Crystal record: Cr3Ti4 (I4/mmm)

This crystal was derived from Cr3Mn4 (I4/mmm) by replacing Mn by Ti.

The geometry is from r2SCAN (VASP, 500 eV cutoff) under symmetry constraints. Single-point runs followed with optPBE-vdW (VASP). Values from PBEsol (VASP) and the machine-learned potential PET-OMat-S follow a separate relaxation.

Computing times, on virtual CPUs of a shared AMD EPYC server
Method | k-points | One run
r2SCAN (VASP) | 12×12×12 | 3.2 min on 16 CPUs
PBEsol (VASP) | 12×12×12 | 1.7 min on 8 CPUs
optPBE-vdW (VASP) | 12×12×12 | 5.4 min on 2 CPUs
PET-OMat-S | n/a | under 1 s on 1 CPU
One run is the wall time to compute the 7-atom cell from scratch, at fixed geometry with those k-points, plus any analysis of its bands, orbitals and charges, which differs between methods.

The properties listed below are for a state with no moment on Cr. optPBE-vdW is a nonlocal van der Waals functional whose exchange was fitted to molecular dimers. The density of states is a broadened average over interpolated bands, and can be 20% or more from the value at the Fermi level itself.

Tetragonal, I4/mmm (No. 139), with a = 2.983 Å, c = 22.713 Å
Cr 2a (0, 0, 0), 4e (0, 0, 0.2781)
Ti 4e (0, 0, 0.1519), 4e (0, 0, 0.4364)

Formation energy (eV/atom): r2SCAN gives 0.198, PBEsol gives 0.057, PET-OMat-S gives 0.042
Volume per atom (Å³): r2SCAN gives 14.44, PBEsol gives 13.95, PET-OMat-S gives 14.58
Bulk modulus (GPa): PET-OMat-S gives 129
Density of states at E_F (states/eV per atom): r2SCAN gives 1.48, PBEsol gives 1.59, optPBE-vdW gives 1.63

It has no band gap in r2SCAN, and the states at the Fermi level are mainly Ti d and Cr d.

At 0 K, PET-OMat-S finds no imaginary vibration in a supercell of 28 atoms. In r2SCAN it is unstable against its elements.